Relaxed structures: VReB4

One point defect at a time was put into VReB4: B vacancy (site 1 of 2); Re vacancy. The perfect cell has 24 atoms. Its lattice was held, and the atoms relaxed.

A neutral B vacancy (site 1 of 2) in VReB4 (P-6m2), 24-atom cell, relaxed in PBEsol (VASP):
{"group": "P3m1", "cell": {"a": 5.705, "c": 7.505}, "sites": [["B", "1a", 0, 0, 0.2943], ["B", "1c", "2/3", "1/3", 0.205], ["B", "1c", "2/3", "1/3", 0.7983], ["B", "3d", 0.0013, 0.5006, 0.2936], ["B", "3d", 0.1654, 0.3309, 0.2054], ["B", "3d", 0.1933, 0.3867, 0.7979], ["B", "3d", 0.5051, 0.0103, 0.7038], ["Re", "1c", "2/3", "1/3", 0.4992], ["Re", "3d", 0.1664, 0.3329, 0.4975], ["V", "1a", 0, 0, 0.9939], ["V", "3d", 0.5022, 0.0043, 0.0023]]}

A neutral Re vacancy in VReB4 (P-6m2), 24-atom cell, relaxed in PBEsol (VASP):
{"group": "P-6m2", "cell": {"a": 5.705, "c": 7.505}, "sites": [["B", "2g", 0, 0, 0.2019], ["B", "2h", "1/3", "2/3", 0.2969], ["B", "6n", 0.0027, 0.5014, 0.2062], ["B", "6n", 0.3349, 0.1674, 0.2901], ["Re", "3k", 0.5033, 0.0067, 0.5], ["V", "1c", "1/3", "2/3", 0], ["V", "3j", 0.3269, 0.1635, 0]]}
